Relaxed structures: In3Ga3PAs5

In In3Ga3PAs5, one Ga atom in 9 (site 2 of 3) was replaced by Al, Si or Zn. All runs used one cell of 36 atoms, in which the atoms and the lattice relaxed.

In3Ga3PAs5 (Cm), relaxed in r2SCAN:
{"group": "Cm", "cell": {"a": 15.373, "b": 4.113, "c": 9.891, "beta": 105.8}, "sites": [["As", "2a", 0.0131, 0, 0.6541], ["As", "2a", 0.0633, 0, 0.2716], ["As", "2a", 0.1768, 0.5, 0.9752], ["As", "2a", 0.2372, 0.5, 0.6154], ["As", "2a", 0.3551, 0, 0.3236], ["Ga", "2a", 0.1082, 0.5, 0.7212], ["Ga", "2a", 0.3905, 0.5, 0.7778], ["Ga", "2a", 0.4458, 0.5, 0.3969], ["In", "2a", 0.0501, 0.5, 0.1062], ["In", "2a", 0.2245, 0, 0.4493], ["In", "2a", 0.2833, 0, 0.0466], ["P", "2a", 0.4031, 0, 0.911]]}

In3Ga3PAs5 (Cm), relaxed in PBEsol:
{"group": "Cm", "cell": {"a": 15.354, "b": 4.097, "c": 9.879, "beta": 105.76}, "sites": [["As", "2a", 0.013, 0, 0.6545], ["As", "2a", 0.0632, 0, 0.272], ["As", "2a", 0.1768, 0.5, 0.9754], ["As", "2a", 0.2372, 0.5, 0.6154], ["As", "2a", 0.355, 0, 0.323], ["Ga", "2a", 0.1082, 0.5, 0.7213], ["Ga", "2a", 0.3905, 0.5, 0.7778], ["Ga", "2a", 0.4456, 0.5, 0.3976], ["In", "2a", 0.0499, 0.5, 0.1056], ["In", "2a", 0.2245, 0, 0.4482], ["In", "2a", 0.2838, 0, 0.0468], ["P", "2a", 0.4032, 0, 0.9112]]}

In3Ga3PAs5 (Cm), relaxed in HSE06:
{"group": "Cm", "cell": {"a": 15.382, "b": 4.122, "c": 9.896, "beta": 105.79}, "sites": [["As", "2a", 0.0131, 0, 0.6542], ["As", "2a", 0.0637, 0, 0.271], ["As", "2a", 0.1771, 0.5, 0.9757], ["As", "2a", 0.2373, 0.5, 0.6146], ["As", "2a", 0.3548, 0, 0.3233], ["Ga", "2a", 0.1082, 0.5, 0.7212], ["Ga", "2a", 0.3905, 0.5, 0.7784], ["Ga", "2a", 0.4456, 0.5, 0.3964], ["In", "2a", 0.0501, 0.5, 0.1063], ["In", "2a", 0.2244, 0, 0.4493], ["In", "2a", 0.2831, 0, 0.0467], ["P", "2a", 0.4031, 0, 0.9119]]}

Al substituting for Ga (site 2 of 3) in In3Ga3PAs5 (Cm), 1 in 9, relaxed in r2SCAN:
36
Lattice="7.6827 -6.1721 -0.0066 7.6827 6.1721 -0.0066 -2.6854 0 9.5157" pbc="T T T"
In 11.91 -2.059 0.434
In 4.228 0 0.438
In 11.91 2.059 0.434
In 8.171 -4.116 1.004
In 8.168 0 1.004
In 8.171 4.116 1.004
As 7.926 -2.058 2.576
As 0.24 0 2.585
As 7.926 2.058 2.576
As 4.588 -4.113 3.076
As 4.587 0 3.074
As 4.588 4.113 3.076
Ga 5.782 -2.055 3.769
Al 13.461 0 3.757
Ga 5.782 2.055 3.769
In 9.924 -2.059 4.267
In 2.243 0 4.272
In 9.924 2.059 4.267
As 9.677 0 5.846
As 1.993 -2.057 5.853
As 1.993 2.057 5.853
As 6.127 -2.058 6.218
As -1.558 0 6.22
As 6.127 2.058 6.218
Ga 7.406 -4.117 6.855
Ga 7.408 0 6.854
Ga 7.406 4.117 6.855
Ga 3.913 -2.058 7.398
Ga 11.597 0 7.393
Ga 3.913 2.058 7.398
P 3.748 -4.115 8.665
P 3.749 0 8.663
P 3.748 4.115 8.665
As 0.1 -2.058 9.277
As 7.783 0 9.272
As 0.1 2.058 9.277

Al substituting for Ga (site 2 of 3) in In3Ga3PAs5 (Cm), 1 in 9, relaxed in PBEsol:
36
Lattice="7.6569 -6.1551 -0.0041 7.6569 6.1551 -0.0041 -2.6732 0 9.4817" pbc="T T T"
In 11.873 -2.053 0.433
In 4.217 0 0.435
In 11.873 2.053 0.433
In 8.141 -4.104 1.005
In 8.139 0 1.004
In 8.141 4.104 1.005
As 7.901 -2.052 2.571
As 0.241 0 2.577
As 7.901 2.052 2.571
As 4.573 -4.098 3.06
As 4.573 0 3.059
As 4.573 4.098 3.06
Ga 5.76 -2.048 3.76
Al 13.411 0 3.75
Ga 5.76 2.048 3.76
In 9.894 -2.053 4.253
In 2.239 0 4.256
In 9.894 2.053 4.253
As 1.988 -2.051 5.833
As 9.648 0 5.829
As 1.988 2.051 5.833
As 6.108 -2.052 6.201
As -1.552 0 6.204
As 6.108 2.052 6.201
Ga 7.381 -4.105 6.832
Ga 7.383 0 6.831
Ga 7.381 4.105 6.832
Ga 3.902 -2.052 7.377
Ga 11.56 0 7.376
Ga 3.902 2.052 7.377
P 3.741 -4.103 8.636
P 3.741 0 8.634
P 3.741 4.103 8.636
As 0.104 -2.052 9.246
As 7.761 0 9.244
As 0.104 2.052 9.246

Al substituting for Ga (site 2 of 3) in In3Ga3PAs5 (Cm), 1 in 9, relaxed in HSE06:
36
Lattice="7.691 -6.1818 -0.0049 7.691 6.1818 -0.0049 -2.6861 0 9.5252" pbc="T T T"
In 11.92 -2.061 0.439
In 4.229 0 0.442
In 11.92 2.061 0.439
In 8.178 -4.123 1.007
In 8.177 0 1.006
In 8.178 4.123 1.007
As 7.942 -2.061 2.576
As 0.245 0 2.584
As 7.942 2.061 2.576
As 4.591 -4.121 3.078
As 4.589 0 3.076
As 4.591 4.121 3.078
Ga 5.79 -2.059 3.772
Al 13.477 0 3.762
Ga 5.79 2.059 3.772
In 9.936 -2.061 4.271
In 2.244 0 4.275
In 9.936 2.061 4.271
As 9.691 0 5.847
As 1.999 -2.06 5.852
As 1.999 2.06 5.852
As 6.135 -2.061 6.227
As -1.558 0 6.227
As 6.135 2.061 6.227
Ga 7.417 -4.123 6.864
Ga 7.418 0 6.864
Ga 7.417 4.123 6.864
Ga 3.916 -2.061 7.41
Ga 11.608 0 7.407
Ga 3.916 2.061 7.41
P 3.751 -4.121 8.683
P 3.751 0 8.682
P 3.751 4.121 8.683
As 0.104 -2.061 9.291
As 7.795 0 9.287
As 0.104 2.061 9.291

Si substituting for Ga (site 2 of 3) in In3Ga3PAs5 (Cm), 1 in 9, relaxed in r2SCAN:
36
Lattice="7.673 -6.2219 0.0165 7.673 6.2219 0.0165 -2.6534 0 9.484" pbc="T T T"
In 11.888 -2.068 0.446
In 11.888 2.068 0.446
In 4.221 0 0.451
In 8.128 -4.136 1.037
In 8.149 0 1.025
In 8.128 4.136 1.037
As 7.943 -2.066 2.597
As 0.195 0 2.618
As 7.943 2.066 2.597
As 4.648 -4.194 3.097
As 4.583 0 3.084
As 4.648 4.194 3.097
Ga 5.796 -2.064 3.791
Si 13.443 0 3.796
Ga 5.796 2.064 3.791
In 9.942 -2.057 4.294
In 2.244 0 4.305
In 9.942 2.057 4.294
As 2.022 -2.09 5.841
As 2.022 2.09 5.841
As 9.671 0 5.859
As -1.522 0 6.142
As 6.139 -2.067 6.229
As 6.139 2.067 6.229
Ga 7.413 -4.119 6.835
Ga 7.413 4.119 6.835
Ga 7.397 0 6.854
Ga 3.929 -2.073 7.401
Ga 11.586 0 7.388
Ga 3.929 2.073 7.401
P 3.776 -4.154 8.635
P 3.769 0 8.648
P 3.776 4.154 8.635
As 0.118 -2.061 9.26
As 7.801 0 9.269
As 0.118 2.061 9.26

Si substituting for Ga (site 2 of 3) in In3Ga3PAs5 (Cm), 1 in 9, relaxed in PBEsol:
36
Lattice="7.6453 -6.2042 0.0208 7.6453 6.2042 0.0208 -2.6384 0 9.4529" pbc="T T T"
In 11.847 -2.061 0.446
In 4.208 0 0.449
In 11.847 2.061 0.446
In 8.097 -4.125 1.041
In 8.117 0 1.029
In 8.097 4.125 1.041
As 7.918 -2.06 2.596
As 0.201 0 2.61
As 7.918 2.06 2.596
As 4.634 -4.179 3.081
As 4.569 0 3.072
As 4.634 4.179 3.081
Ga 5.773 -2.058 3.785
Si 13.392 0 3.792
Ga 5.773 2.058 3.785
In 9.913 -2.05 4.284
In 2.239 0 4.293
In 9.913 2.05 4.284
As 2.019 -2.086 5.825
As 9.639 0 5.847
As 2.019 2.086 5.825
As -1.512 0 6.125
As 6.118 -2.062 6.215
As 6.118 2.062 6.215
Ga 7.386 -4.108 6.817
Ga 7.368 0 6.835
Ga 7.386 4.108 6.817
Ga 3.917 -2.067 7.386
Ga 11.551 0 7.373
Ga 3.917 2.067 7.386
P 3.771 -4.143 8.611
P 3.763 0 8.624
P 3.771 4.143 8.611
As 0.124 -2.055 9.231
As 7.776 0 9.245
As 0.124 2.055 9.231

Si substituting for Ga (site 2 of 3) in In3Ga3PAs5 (Cm), 1 in 9, relaxed in HSE06:
36
Lattice="7.6624 -6.241 0.009 7.6624 6.241 0.009 -2.6589 0 9.4801" pbc="T T T"
In 11.867 -2.08 0.438
In 4.207 0 0.447
In 11.867 2.08 0.438
In 8.111 -4.148 1.036
In 8.14 0 1.017
In 8.111 4.148 1.036
As 7.935 -2.069 2.583
As 0.194 0 2.61
As 7.935 2.069 2.583
As 4.642 -4.199 3.086
As 4.566 0 3.074
As 4.642 4.199 3.086
Ga 5.775 -2.064 3.771
Si 13.416 0 3.77
Ga 5.775 2.064 3.771
In 9.932 -2.068 4.276
In 2.234 0 4.299
In 9.932 2.068 4.276
As 2.015 -2.096 5.825
As 9.66 0 5.83
As 2.015 2.096 5.825
As -1.526 0 6.139
As 6.128 -2.069 6.218
As 6.128 2.069 6.218
Ga 7.398 -4.134 6.831
Ga 7.39 0 6.847
Ga 7.398 4.134 6.831
Ga 3.919 -2.077 7.4
Ga 11.567 0 7.382
Ga 3.919 2.077 7.4
P 3.757 -4.165 8.63
P 3.749 0 8.644
P 3.757 4.165 8.63
As 0.104 -2.067 9.264
As 7.787 0 9.264
As 0.104 2.067 9.264

Zn substituting for Ga (site 2 of 3) in In3Ga3PAs5 (Cm), 1 in 9, relaxed in r2SCAN:
36
Lattice="7.6813 -6.1473 -0.0023 7.6813 6.1473 -0.0023 -2.6794 0 9.5281" pbc="T T T"
In 4.223 0 0.448
In 11.915 -2.058 0.478
In 11.915 2.058 0.478
In 8.182 -4.123 1.008
In 8.178 0 1.004
In 8.182 4.123 1.008
As 7.923 -2.056 2.589
As 0.221 0 2.601
As 7.923 2.056 2.589
As 4.593 -4.103 3.088
As 4.594 0 3.078
As 4.593 4.103 3.088
Ga 5.767 -2.061 3.77
Zn 13.453 0 3.794
Ga 5.767 2.061 3.77
In 2.235 0 4.242
In 9.939 -2.064 4.26
In 9.939 2.064 4.26
As 1.988 -2.038 5.863
As 9.689 0 5.854
As 1.988 2.038 5.863
As 6.131 -2.053 6.223
As -1.565 0 6.223
As 6.131 2.053 6.223
Ga 7.393 -4.126 6.867
Ga 7.419 0 6.861
Ga 7.393 4.126 6.867
Ga 3.916 -2.051 7.41
Ga 11.618 0 7.419
Ga 3.916 2.051 7.41
P 3.748 -4.095 8.691
P 3.753 0 8.683
P 3.748 4.095 8.691
As 0.107 -2.058 9.28
As 7.796 0 9.286
As 0.107 2.058 9.28

Zn substituting for Ga (site 2 of 3) in In3Ga3PAs5 (Cm), 1 in 9, relaxed in PBEsol:
36
Lattice="7.6541 -6.1268 0.0012 7.6541 6.1268 0.0012 -2.6656 0 9.4952" pbc="T T T"
In 4.212 0 0.444
In 11.876 -2.051 0.481
In 11.876 2.051 0.481
In 8.152 -4.112 1.011
In 8.148 0 1.006
In 8.152 4.112 1.011
As 7.897 -2.05 2.585
As 0.21 0 2.6
As 7.897 2.05 2.585
As 4.583 -4.099 3.077
As 4.58 0 3.063
As 4.583 4.099 3.077
Ga 5.744 -2.055 3.761
Zn 13.4 0 3.793
Ga 5.744 2.055 3.761
In 9.908 -2.058 4.248
In 2.23 0 4.223
In 9.908 2.058 4.248
As 1.985 -2.03 5.844
As 9.66 0 5.838
As 1.985 2.03 5.844
As 6.112 -2.047 6.205
As -1.56 0 6.196
As 6.112 2.047 6.205
Ga 7.367 -4.113 6.845
Ga 7.394 0 6.839
Ga 7.367 4.113 6.845
Ga 3.906 -2.044 7.39
Ga 11.58 0 7.403
Ga 3.906 2.044 7.39
P 3.741 -4.081 8.665
P 3.747 0 8.657
P 3.741 4.081 8.665
As 0.111 -2.051 9.251
As 7.774 0 9.259
As 0.111 2.051 9.251

Zn substituting for Ga (site 2 of 3) in In3Ga3PAs5 (Cm), 1 in 9, relaxed in HSE06:
36
Lattice="7.6997 -6.1561 -0.0088 7.6997 6.1561 -0.0088 -2.694 0 9.5436" pbc="T T T"
In 4.234 0 0.446
In 11.943 -2.06 0.469
In 11.943 2.06 0.469
In 8.203 -4.129 0.997
In 8.195 0 0.996
In 8.203 4.129 0.997
As 7.941 -2.06 2.581
As 0.228 0 2.597
As 7.941 2.06 2.581
As 4.59 -4.103 3.086
As 4.6 0 3.076
As 4.59 4.103 3.086
Ga 5.78 -2.064 3.768
Zn 13.486 0 3.786
Ga 5.78 2.064 3.768
In 2.242 0 4.239
In 9.957 -2.068 4.254
In 9.957 2.068 4.254
As 9.707 0 5.849
As 1.989 -2.04 5.863
As 1.989 2.04 5.863
As 6.14 -2.056 6.23
As -1.576 0 6.247
As 6.14 2.056 6.23
Ga 7.411 -4.131 6.872
Ga 7.436 0 6.866
Ga 7.411 4.131 6.872
Ga 3.918 -2.054 7.417
Ga 11.637 0 7.423
Ga 3.918 2.054 7.417
P 3.744 -4.1 8.707
P 3.75 0 8.698
P 3.744 4.1 8.707
As 0.101 -2.061 9.299
As 7.805 0 9.299
As 0.101 2.061 9.299
